Relaxed structures: SiO2

A uniaxial stress strained SiO2 along [0001]. Positive strain is tensile. The atoms and the rest of the lattice relaxed, so that the only stress is the imposed one.

SiO2 (P3121), relaxed in PBE (SIESTA):
{"group": "P3_121", "cell": {"a": 4.911, "c": 5.413}, "sites": [["O", "6c", 0.1262, 0.7203, 0.4403], ["Si", "3a", 0, 0.463, "2/3"]]}

SiO2 (P3121), -2% uniaxial strain along [0001], relaxed in PBEsol (VASP):
{"group": "P3_121", "cell": {"a": 4.972, "c": 5.344}, "sites": [["O", "6c", 0.1427, 0.7303, 0.4486], ["Si", "3a", 0, 0.4681, "2/3"]]}

SiO2 (P3121), -2% uniaxial strain along [0001], relaxed in PBE (SIESTA):
{"group": "P3_121", "cell": {"a": 4.932, "c": 5.305}, "sites": [["O", "6c", 0.1244, 0.7188, 0.437], ["Si", "3a", 0, 0.4612, "2/3"]]}

SiO2 (P3121), -1% uniaxial strain along [0001], relaxed in PBEsol (VASP):
{"group": "P3_121", "cell": {"a": 4.965, "c": 5.398}, "sites": [["O", "6c", 0.1446, 0.7319, 0.4507], ["Si", "3a", 0, 0.4693, "2/3"]]}

SiO2 (P3121), -1% uniaxial strain along [0001], relaxed in PBE (SIESTA):
{"group": "P3_121", "cell": {"a": 4.922, "c": 5.359}, "sites": [["O", "6c", 0.1253, 0.7195, 0.4386], ["Si", "3a", 0, 0.4621, "2/3"]]}

SiO2 (P3121), +1% uniaxial strain along [0001], relaxed in PBEsol (VASP):
{"group": "P3_121", "cell": {"a": 4.953, "c": 5.507}, "sites": [["O", "6c", 0.1494, 0.7361, 0.4556], ["Si", "3a", 0, 0.4722, "2/3"]]}

SiO2 (P3121), +1% uniaxial strain along [0001], relaxed in PBE (SIESTA):
{"group": "P3_121", "cell": {"a": 4.903, "c": 5.467}, "sites": [["O", "6c", 0.1275, 0.7214, 0.4421], ["Si", "3a", 0, 0.464, "2/3"]]}

SiO2 (P3121), +2% uniaxial strain along [0001], relaxed in PBEsol (VASP) (doubtful):
{"group": "P3_121", "cell": {"a": 4.953, "c": 5.562}, "sites": [["O", "6c", 0.1532, 0.7395, 0.4589], ["Si", "3a", 0, 0.4742, "2/3"]]}

SiO2 (P3121), +2% uniaxial strain along [0001], relaxed in PBE (SIESTA):
{"group": "P3_121", "cell": {"a": 4.897, "c": 5.521}, "sites": [["O", "6c", 0.1294, 0.7231, 0.4443], ["Si", "3a", 0, 0.4653, "2/3"]]}

SiO2 (P3121), +2% uniaxial strain along [0001], other dimensions held, relaxed in PBEsol (VASP):
{"group": "P3_121", "cell": {"a": 4.958, "c": 5.562}, "sites": [["O", "6c", 0.1541, 0.7401, 0.4594], ["Si", "3a", 0, 0.4746, "2/3"]]}

SiO2 (P3121), +2% uniaxial strain along [0001], other dimensions held, relaxed in PBE (SIESTA):
{"group": "P3_121", "cell": {"a": 4.911, "c": 5.521}, "sites": [["O", "6c", 0.1315, 0.7248, 0.4454], ["Si", "3a", 0, 0.4661, "2/3"]]}
